Relaxed structures: C34H22S4

Hydrostatic pressure was applied to C34H22S4. The atoms and the lattice relaxed at each pressure.

C34H22S4 (C2/m), relaxed in r2SCAN+D3(BJ) (VASP):
{"group": "C2/m", "cell": {"a": 10.398, "b": 20.937, "c": 5.995, "beta": 99.93}, "sites": [["C", "4h", 0, 0.1872, 0.5], ["C", "4h", 0, 0.2585, 0.5], ["C", "4h", 0, 0.3921, 0.5], ["C", "8j", 0.0679, 0.3589, 0.356], ["C", "8j", 0.0686, 0.2925, 0.3576], ["C", "8j", 0.0735, 0.157, 0.6891], ["C", "8j", 0.1426, 0.188, 0.8827], ["C", "8j", 0.1838, 0.0817, 0.9937], ["C", "8j", 0.2019, 0.1471, 0.0486], ["C", "8j", 0.2329, 0.0331, 0.1453], ["H", "4h", 0, 0.4439, 0.5], ["H", "8j", 0.121, 0.3844, 0.2431], ["H", "8j", 0.1227, 0.2665, 0.2479], ["H", "8j", 0.1442, 0.2394, 0.8959], ["H", "8j", 0.218, 0.4467, 0.6959], ["H", "8j", 0.2431, 0.3382, 0.7891], ["S", "8j", 0.0911, 0.0746, 0.7241]]}

C34H22S4 (C2/m), at 0.5 GPa, relaxed in rVV10 (our DFT code):
{"group": "C2/m", "cell": {"a": 10.405, "b": 20.853, "c": 5.871, "beta": 99.16}, "sites": [["C", "4h", 0, 0.1889, 0.5], ["C", "4h", 0, 0.2609, 0.5], ["C", "4h", 0, 0.3959, 0.5], ["C", "8j", 0.0663, 0.3624, 0.3481], ["C", "8j", 0.0672, 0.2953, 0.3503], ["C", "8j", 0.0749, 0.1584, 0.6905], ["C", "8j", 0.1442, 0.1893, 0.8874], ["C", "8j", 0.1859, 0.0823, 0.002], ["C", "8j", 0.2035, 0.1482, 0.0566], ["C", "8j", 0.2342, 0.0334, 0.1571], ["H", "4h", 0, 0.4481, 0.5], ["H", "8j", 0.118, 0.3881, 0.2288], ["H", "8j", 0.1207, 0.2693, 0.235], ["H", "8j", 0.1456, 0.2412, 0.9008], ["H", "8j", 0.2176, 0.4462, 0.6804], ["H", "8j", 0.2419, 0.3366, 0.7781], ["S", "8j", 0.0931, 0.0746, 0.725]]}

C34H22S4 (C2/m), at 0.5 GPa, relaxed in r2SCAN+D3(BJ) (VASP):
{"group": "C2/m", "cell": {"a": 10.244, "b": 20.785, "c": 5.897, "beta": 99.6}, "sites": [["C", "4h", 0, 0.1883, 0.5], ["C", "4h", 0, 0.2601, 0.5], ["C", "4h", 0, 0.3947, 0.5], ["C", "8j", 0.0645, 0.3613, 0.3467], ["C", "8j", 0.0654, 0.2944, 0.3486], ["C", "8j", 0.0749, 0.1578, 0.6907], ["C", "8j", 0.1445, 0.189, 0.8867], ["C", "8j", 0.1852, 0.0821, 0.0004], ["C", "8j", 0.2036, 0.148, 0.0559], ["C", "8j", 0.2333, 0.0333, 0.1555], ["H", "4h", 0, 0.4468, 0.5], ["H", "8j", 0.115, 0.387, 0.2265], ["H", "8j", 0.1172, 0.2682, 0.2321], ["H", "8j", 0.1463, 0.2408, 0.8986], ["H", "8j", 0.2191, 0.4463, 0.6823], ["H", "8j", 0.2415, 0.3372, 0.7789], ["S", "8j", 0.0929, 0.0749, 0.726]]}

C34H22S4 (C2/m), at 1 GPa, relaxed in rVV10 (our DFT code):
{"group": "C2/m", "cell": {"a": 10.247, "b": 20.748, "c": 5.811, "beta": 98.88}, "sites": [["C", "4h", 0, 0.1896, 0.5], ["C", "4h", 0, 0.262, 0.5], ["C", "4h", 0, 0.3976, 0.5], ["C", "8j", 0.0623, 0.364, 0.3391], ["C", "8j", 0.0634, 0.2966, 0.3415], ["C", "8j", 0.0762, 0.1588, 0.6912], ["C", "8j", 0.1459, 0.1899, 0.8895], ["C", "8j", 0.1868, 0.0825, 0.0066], ["C", "8j", 0.2048, 0.1488, 0.0615], ["C", "8j", 0.234, 0.0335, 0.1646], ["H", "4h", 0, 0.4501, 0.5], ["H", "8j", 0.1107, 0.3898, 0.2125], ["H", "8j", 0.1139, 0.2704, 0.2194], ["H", "8j", 0.1475, 0.2421, 0.9016], ["H", "8j", 0.2194, 0.4459, 0.6702], ["H", "8j", 0.2408, 0.336, 0.7712], ["S", "8j", 0.0947, 0.0747, 0.726]]}

C34H22S4 (C2/m), at 1 GPa, relaxed in r2SCAN+D3(BJ) (VASP):
{"group": "C2/m", "cell": {"a": 10.091, "b": 20.685, "c": 5.835, "beta": 99.28}, "sites": [["C", "4h", 0, 0.1889, 0.5], ["C", "4h", 0, 0.2611, 0.5], ["C", "4h", 0, 0.3963, 0.5], ["C", "8j", 0.0611, 0.3628, 0.3387], ["C", "8j", 0.062, 0.2956, 0.3407], ["C", "8j", 0.0763, 0.1582, 0.6913], ["C", "8j", 0.1462, 0.1896, 0.8888], ["C", "8j", 0.1864, 0.0824, 0.0046], ["C", "8j", 0.205, 0.1485, 0.0605], ["C", "8j", 0.2335, 0.0334, 0.1622], ["H", "4h", 0, 0.4487, 0.5], ["H", "8j", 0.1087, 0.3886, 0.2122], ["H", "8j", 0.1111, 0.2693, 0.218], ["H", "8j", 0.1482, 0.2416, 0.8995], ["H", "8j", 0.2203, 0.446, 0.6732], ["H", "8j", 0.2404, 0.3366, 0.7724], ["S", "8j", 0.0946, 0.0749, 0.7269]]}

C34H22S4 (C2/m), at 1.5 GPa, relaxed in rVV10 (our DFT code):
{"group": "C2/m", "cell": {"a": 10.122, "b": 20.653, "c": 5.762, "beta": 98.59}, "sites": [["C", "4h", 0, 0.1903, 0.5], ["C", "4h", 0, 0.263, 0.5], ["C", "4h", 0, 0.3994, 0.5], ["C", "8j", 0.0589, 0.3656, 0.3321], ["C", "8j", 0.06, 0.2979, 0.3343], ["C", "8j", 0.0773, 0.1593, 0.6915], ["C", "8j", 0.1472, 0.1905, 0.891], ["C", "8j", 0.1875, 0.0828, 0.0097], ["C", "8j", 0.2057, 0.1493, 0.065], ["C", "8j", 0.2338, 0.0336, 0.1698], ["H", "4h", 0, 0.452, 0.5], ["H", "8j", 0.1047, 0.3915, 0.2001], ["H", "8j", 0.1077, 0.2717, 0.2063], ["H", "8j", 0.1492, 0.2429, 0.9019], ["H", "8j", 0.2208, 0.4457, 0.6631], ["H", "8j", 0.2404, 0.3354, 0.7659], ["S", "8j", 0.0959, 0.0748, 0.7264]]}

C34H22S4 (C2/m), at 1.5 GPa, relaxed in r2SCAN+D3(BJ) (VASP):
{"group": "C2/m", "cell": {"a": 9.97, "b": 20.592, "c": 5.785, "beta": 98.93}, "sites": [["C", "4h", 0, 0.1896, 0.5], ["C", "4h", 0, 0.262, 0.5], ["C", "4h", 0, 0.3979, 0.5], ["C", "8j", 0.0587, 0.3642, 0.3331], ["C", "8j", 0.0597, 0.2967, 0.3351], ["C", "8j", 0.0773, 0.1586, 0.6915], ["C", "8j", 0.1474, 0.1901, 0.8902], ["C", "8j", 0.1872, 0.0826, 0.0074], ["C", "8j", 0.2059, 0.149, 0.0637], ["C", "8j", 0.2336, 0.0335, 0.1669], ["H", "4h", 0, 0.4504, 0.5], ["H", "8j", 0.1044, 0.3901, 0.202], ["H", "8j", 0.107, 0.2704, 0.2079], ["H", "8j", 0.1494, 0.2424, 0.8999], ["H", "8j", 0.2213, 0.4458, 0.6669], ["H", "8j", 0.24, 0.336, 0.7676], ["S", "8j", 0.0959, 0.075, 0.7272]]}
